Tetragonal ScRhGaAl4 from first principles

The starting structure is a calculated one from the Open Quantum Materials Database.

The geometry is from r2SCAN (our DFT code, 500 eV cutoff) under symmetry constraints. Values from the hybrid HSE06 (our DFT code) and PBEsol (our DFT code) follow a separate relaxation.

Computing times, on virtual CPUs of a shared AMD EPYC server
Method | k-points | One run
r2SCAN (our DFT code) | 9×9×6 | 36 s on 1 CPU
PBEsol (our DFT code) | 9×9×6 | 17 s on 1 CPU
LAK (VASP) | 9×9×6 | not given
HSE06 (our DFT code) | 7×7×5 | 41 s on 2 CPUs
One run is the wall time to compute the 7-atom cell from scratch, at fixed geometry with those k-points, plus any analysis of its bands, orbitals and charges, which differs between methods.

The resistivity is only the part that phonons cause in a perfect, ordered crystal, by the Boltzmann equation with harmonic phonons and no thermal expansion. In tests, half of 74 compounds measured 1.1 to 2 times r2SCAN's value, or 1.2 to 2.1 times PBEsol's, in part from their defects. A quarter measured more, carbides often several times as much, and a few about a third less than was computed. The mean over directions is the inverse of the mean conductivity, and is near a polycrystal's value. HSE06 tends to make a metal's bands too wide and its moments too large, so a GGA is often nearer to measurement. The density of states is a broadened average over interpolated bands, and can be 20% or more from the value at the Fermi level itself.

The crystal is tetragonal (P4/mmm). Its primitive cell in fractional coordinates:
a, b, c = 4.186, 4.186, 6.693 Å; α, β, γ = 90°, 90°, 90°
Al 0 0.5 0.2977
Al 0 0.5 0.7023
Al 0.5 0 0.2977
Al 0.5 0 0.7023
Sc 0 0 0
Ga 0.5 0.5 0
Rh 0 0 0.5

Formation energy (eV/atom): r2SCAN gives −0.688, HSE06 gives −0.750, PBEsol gives −0.645
Volume per atom (Å³): r2SCAN gives 16.75, HSE06 gives 16.75, PBEsol gives 16.58
Resistivity from phonons at 300 K (mean over directions), in μΩ cm: r2SCAN gives 13.4, PBEsol gives 13.3
Bulk modulus (GPa): HSE06 gives 109, PBEsol gives 107
Density of states at E_F (states/eV per atom): r2SCAN gives 0.26, HSE06 gives 0.23, PBEsol gives 0.28

It has no band gap in r2SCAN, and the states at the Fermi level are mainly Al p and Sc d. It has none in HSE06 either.

At 0 K, r2SCAN finds no imaginary vibration in a supercell of 126 atoms.